Relaxed structures: Ge3Si2C

In Ge3Si2C, one Ge atom in 18 (next to 1 C) was replaced by Ga, As or Bi. All runs used one cell of 36 atoms, in which the atoms and the lattice relaxed.

Ga substituting for Ge (next to 1 C) in Ge3Si2C (Cm), 1 in 18, relaxed in PBEsol (GPAW):
36
Lattice="3.8909 -5.337 4.7742 -3.8909 -5.337 -4.7742 4.477 0 -9.5732" pbc="T T T"
Ge 1.776 -5.327 -12.303
Si 2.659 -5.337 -10.07
C 2.22 -7.115 -9.207
C 2.208 -3.558 -9.202
Si 0.357 -7.143 -8.83
Si 0.344 -3.558 -8.827
Ge 5.667 -7.126 -7.529
Ge -0.474 -5.357 -7.545
Ge 3.223 -3.558 -7.457
Ge 5.665 -3.558 -7.534
Ge 3.224 -7.113 -7.448
Ge 2.732 -8.895 -5.907
Ge 2.728 -5.328 -5.907
Ge 2.728 -1.788 -5.907
Si 6.55 -7.116 -5.296
Si 0.402 -5.321 -5.321
Si 6.536 -3.558 -5.305
C -0.063 -3.558 -4.509
C -0.023 -7.102 -4.426
C 6.111 -5.338 -4.433
Si 4.248 -5.31 -4.056
Si -1.895 -3.558 -4.07
Si -1.889 -7.107 -4.041
Ge 3.417 -7.096 -2.771
Ga 0.987 -3.558 -2.754
Ge 0.975 -7.078 -2.666
Ge 7.115 -5.34 -2.674
Ge 3.406 -3.558 -2.738
Ge 0.476 -8.895 -1.136
Ge 0.488 -5.274 -1.098
Ge 0.488 -1.842 -1.098
Si 4.293 -7.132 -0.547
Si 4.312 -3.558 -0.524
C 3.868 -5.351 0.348
Si 2.002 -5.346 0.733
Ge 4.866 -5.375 2.108

As substituting for Ge (next to 1 C) in Ge3Si2C (Cm), 1 in 18, relaxed in PBEsol (GPAW):
36
Lattice="3.8925 -5.4835 4.7205 -3.8925 -5.4835 -4.7205 4.4043 0 -9.4046" pbc="T T T"
Ge 1.698 -5.488 -12.145
Si 2.554 -5.475 -9.911
C 2.159 -7.31 -9.076
C 2.155 -3.656 -9.079
Si 0.297 -7.289 -8.704
Si 0.294 -3.656 -8.698
Ge 5.591 -7.306 -7.425
Ge -0.484 -5.474 -7.421
Ge 5.593 -3.656 -7.405
Ge 3.148 -7.31 -7.32
Ge 3.146 -3.656 -7.318
Ge 2.673 -9.139 -5.842
Ge 2.675 -5.486 -5.837
Ge 2.675 -1.826 -5.837
Si 6.446 -7.32 -5.191
Si 0.378 -5.504 -5.187
Si 6.466 -3.656 -5.179
C -0.042 -7.322 -4.369
C 6.052 -5.485 -4.356
C -0.027 -3.656 -4.337
Si -1.896 -7.325 -3.98
Si 4.189 -5.506 -3.984
Si -1.902 -3.656 -3.973
Ge 3.409 -7.321 -2.701
Ge 3.463 -3.656 -2.711
Ge 0.967 -7.324 -2.625
Ge 7.04 -5.485 -2.6
As 0.975 -3.656 -2.592
Ge 0.483 -9.139 -1.118
Ge 0.472 -5.524 -1.117
Ge 0.472 -1.787 -1.117
Si 4.271 -7.291 -0.467
Si 4.265 -3.656 -0.461
C 3.851 -5.473 0.352
Si 1.997 -5.47 0.741
Ge 4.86 -5.47 2.096

Bi substituting for Ge (next to 1 C) in Ge3Si2C (Cm), 1 in 18, relaxed in PBEsol (GPAW):
36
Lattice="3.9209 -5.5077 4.7616 -3.9209 -5.5077 -4.7616 4.4245 0 -9.4768" pbc="T T T"
Ge 1.704 -5.484 -12.215
Si 2.553 -5.497 -9.965
C 2.167 -7.327 -9.15
C 2.17 -3.672 -9.13
Si 0.305 -7.32 -8.801
Si 0.3 -3.672 -8.77
Ge 5.625 -7.368 -7.453
Ge -0.502 -5.516 -7.521
Ge 5.62 -3.672 -7.462
Ge 3.156 -7.335 -7.376
Ge 3.167 -3.672 -7.376
Ge 2.708 -9.179 -5.881
Ge 2.68 -5.497 -5.887
Ge 2.68 -1.847 -5.887
Si 0.351 -5.512 -5.288
Si 0.405 -9.179 -5.182
Si 6.474 -7.354 -5.204
Si 6.484 -3.672 -5.224
C -0.14 -3.672 -4.555
C -0.05 -7.319 -4.404
C 6.088 -5.524 -4.388
Si -1.975 -3.672 -4.072
Si -1.895 -7.328 -3.958
Si 4.226 -5.532 -4.039
Ge 3.419 -7.336 -2.759
Ge 0.97 -7.353 -2.657
Ge 3.693 -3.672 -2.718
Ge 7.077 -5.516 -2.615
Bi 1.023 -3.672 -2.576
Ge 0.441 -9.179 -1.177
Ge 0.45 -5.693 -0.989
Ge 0.45 -1.651 -0.989
Si 4.272 -7.34 -0.527
C 3.87 -5.532 0.358
Si 2.025 -5.523 0.803
Ge 4.891 -5.498 2.105

Bi substituting for Ge (next to 1 C) in Ge3Si2C (Cm), 1 in 18, relaxed in r2SCAN (VASP):
36
Lattice="3.9304 -5.5439 4.7611 -3.9304 -5.5439 -4.7611 4.4155 0 -9.4596" pbc="T T T"
Ge 1.691 -5.523 -12.205
Si 2.553 -5.533 -9.963
C 2.151 -7.37 -9.125
C 2.15 -3.696 -9.108
Si 0.29 -7.369 -8.778
Si 0.279 -3.696 -8.748
Ge -0.518 -5.553 -7.522
Ge 5.615 -3.696 -7.456
Ge 5.622 -7.413 -7.444
Ge 3.151 -7.383 -7.344
Ge 3.16 -3.696 -7.348
Ge 2.712 -9.24 -5.875
Ge 2.684 -5.532 -5.88
Ge 2.684 -1.86 -5.88
Si 0.351 -5.549 -5.3
Si 0.41 -9.24 -5.197
Si 6.483 -7.403 -5.202
Si 6.495 -3.696 -5.228
C -0.162 -3.696 -4.559
C -0.064 -7.368 -4.388
C 6.081 -5.566 -4.364
Si -1.992 -3.696 -4.059
Si -1.912 -7.376 -3.951
Si 4.22 -5.567 -4.017
Ge 3.413 -7.382 -2.761
Ge 3.688 -3.696 -2.722
Ge 0.962 -7.403 -2.632
Ge 7.082 -5.553 -2.583
Bi 1.019 -3.696 -2.57
Ge 0.45 -9.24 -1.178
Ge 0.456 -5.72 -0.996
Ge 0.456 -1.672 -0.996
Si 4.282 -7.387 -0.539
C 3.867 -5.568 0.373
Si 2.019 -5.56 0.81
Ge 4.892 -5.532 2.13
